Monoclinic Ti3V3C2N4 from first principles

The starting structure is that of TiN (Fm-3m), with 1/3 of the N replaced by C and 1/2 of the Ti replaced by V in one ordered arrangement.

We optimised the atoms and lattice with plane-wave PBE in VASP, keeping the symmetry. For comparison we relaxed it with the machine-learned potential PET-OMat-S.

Computing times, on virtual CPUs of a shared server
Method | k-points | Work | Runs | Total CPU time
PBE (VASP) | 11×11×11 | 6 cells of 12 atoms, relaxed | 24 | 16 h
r2SCAN (VASP) | 11×11×11 | 2 cells of 12 atoms, relaxed | 8 | 13 h
PET-OMat-S | n/a | 6 cells of 12 atoms, relaxed, some with phonons and elastic constants | 102 | 0.9 min
This crystal was computed as one of a series. A total includes any relaxation, mostly from another method's geometry, and further runs for band edges, spin states, other properties or references, whose cells and meshes can differ.

The density of states is a broadened average over interpolated bands, and can be 20% or more from the value at the Fermi level itself. The formation energy's elemental references include diamond-cubic C. The k-mesh alone can make changes of about 3% in the density of states, so its trend here is hardly resolved.

data_Ti3V3C2N4
_symmetry_space_group_name_H-M 'C2/m'
_symmetry_Int_Tables_number 12
_cell_length_a 9.904
_cell_length_b 2.975
_cell_length_c 8.378
_cell_angle_alpha 90
_cell_angle_beta 114.81
_cell_angle_gamma 90
loop_
_atom_site_label
_atom_site_fract_x
_atom_site_fract_y
_atom_site_fract_z
C1 0.4981 0 0.2459
N1 0.1664 0 0.5862
N2 0.1666 0 0.08
Ti1 0.1643 0 0.3239
Ti2 0 0.5 0.5
V1 0.1533 0 0.8363
V2 0 0.5 0

Method | Formation energy (eV/atom) | Volume per atom (Å³) | Bulk modulus (GPa) | Density of states within 0.4 eV of E_F (states/eV per atom)
PBE | −1.171 | 9.34 | n/a | 0.52
PET-OMat-S | −1.182 | 9.38 | 258 | n/a

It has no band gap in PBE, and the states at the Fermi level are mainly V d and Ti d. The tight-binding model GFN1-xTB disagrees on the volume per atom, giving 8.60 Å³.

At 0 K, PET-OMat-S finds it unstable, with imaginary vibration in a supercell of 48 atoms (down to 146i cm⁻¹).